Crystal record: Ti4S3SeTe4 (P3m1)

This crystal was modelled from Sn4S3SeTe4 (P3m1; itself made from SnS2 by substitution) by replacing Sn by Ti.

rev-vdW-DF2: plane-wave DFT (VASP), gave the structure
r2SCAN: meta-GGA DFT (VASP), at the rev-vdW-DF2 geometry

Computing times, on virtual CPUs of a shared server
Method | k-points | Work | Runs | Total CPU time
rev-vdW-DF2 (VASP) | 10×10×2 | 6 cells of 12 atoms, relaxed | 62 | 36 h
r2SCAN (VASP) | 10×10×2 | 6 cells of 12 atoms, fixed geometry | 19 | 11 h
This crystal was computed as one of a series. A total includes any relaxation, mostly from another method's geometry, and further runs for band edges, spin states, other properties or references, whose cells and meshes can differ.

The density of states is a broadened average over interpolated bands, and can be 20% or more from the value at the Fermi level itself. The formation energy's elemental references include the S8 molecule.

data_Ti4S3SeTe4
_symmetry_space_group_name_H-M 'P3m1'
_symmetry_Int_Tables_number 156
_cell_length_a 3.578
_cell_length_b 3.578
_cell_length_c 25.656
_cell_angle_alpha 90
_cell_angle_beta 90
_cell_angle_gamma 120
loop_
_atom_site_label
_atom_site_fract_x
_atom_site_fract_y
_atom_site_fract_z
S1 0.6667 0.3333 0.3738
S2 0.3333 0.6667 0.1293
S3 0 0 0.7491
Se1 0 0 0.492
Ti1 0.3333 0.6667 0.3262
Ti2 0.6667 0.3333 0.0812
Ti3 0.3333 0.6667 0.7973
Ti4 0.6667 0.3333 0.5487
Te1 0 0 0.0075
Te2 0 0 0.2524
Te3 0.6667 0.3333 0.8709
Te4 0.3333 0.6667 0.6217

Formation energy (eV/atom): rev-vdW-DF2 gives −1.063
Volume per atom (Å³): rev-vdW-DF2 gives 23.71
Density of states within 0.4 eV of E_F (states/eV per atom): rev-vdW-DF2 gives 0.44, r2SCAN gives 0.36

It has no band gap in rev-vdW-DF2, and the states at the Fermi level are mainly Ti d.